Relaxed structures: MgSiO3

One point defect at a time was put into MgSiO3: O vacancy (next to 1 Mg and 2 Si); Mg vacancy; Mg-on-Si antisite. The perfect cell has 30 atoms. Its lattice was held, and the atoms relaxed.

A neutral O vacancy (next to 1 Mg and 2 Si) in MgSiO3 (C2/m), 30-atom cell, relaxed in PBEsol (Quantum ESPRESSO):
29
Lattice="-1.3826 0 6.1819 -5.3435 -4.1999 0.1997 5.3435 -4.1999 -0.1997" pbc="T T T"
O 1.961 -5.561 0.919
Mg 3.811 -4.2 0.9
O 1.961 -2.839 0.919
Mg -1.505 -5.615 1.104
Mg -1.505 -2.785 1.104
O -0.256 -7.013 1.388
O -0.269 -4.2 1.408
O -0.256 -1.386 1.388
Si 1.258 -7.007 1.98
Si 1.26 -4.2 1.959
Si 1.258 -1.393 1.98
O 2.927 -4.2 2.81
O -2.412 -5.591 3.001
O -2.412 -2.808 3.001
O 1.043 -5.606 3.165
O 1.043 -2.793 3.165
O -4.306 -4.2 3.385
Si -2.639 -7.008 4.197
Si -2.649 -4.2 4.206
Si -2.639 -1.392 4.197
O -1.124 -7.004 4.784
O -1.131 -4.2 4.782
O -1.124 -1.396 4.784
O 2.005 -4.2 5.041
Mg 0.128 -5.6 5.067
Mg 0.128 -2.8 5.067
O -3.341 -5.598 5.255
O -3.341 -2.802 5.255
Mg -5.228 -4.2 5.388

A neutral Mg-on-Si antisite in MgSiO3 (C2/m), 30-atom cell, spin-polarized, relaxed in PBEsol (Quantum ESPRESSO):
30
Lattice="-1.3826 0 6.1819 -5.3435 -4.1999 0.1997 5.3435 -4.1999 -0.1997" pbc="T T T"
O 1.968 -5.557 0.948
Mg 3.836 -4.2 0.89
O 1.968 -2.843 0.948
Mg -1.559 -5.63 1.078
O -3.32 -4.2 1.115
Mg -1.559 -2.77 1.078
O -0.25 -4.2 1.236
O -0.202 -6.989 1.267
O -0.202 -1.411 1.267
Si 1.284 -4.2 1.94
Si 1.29 -6.998 1.995
Si 1.29 -1.402 1.995
O 2.93 -4.2 2.829
O -2.429 -5.725 2.976
O -2.429 -2.675 2.976
O 0.938 -5.556 3.12
O 0.938 -2.844 3.12
O -4.442 -4.2 3.26
Si -2.677 -6.996 4.214
Si -2.677 -1.404 4.214
Mg -2.597 -4.2 4.28
O -1.126 -6.987 4.799
O -1.126 -1.413 4.799
O 2.036 -4.2 5.028
Mg 0.219 -5.639 5.135
Mg 0.219 -2.761 5.135
Mg -5.17 -4.2 5.23
O -3.447 -5.797 5.296
O -0.997 -4.2 5.266
O -3.447 -2.603 5.296
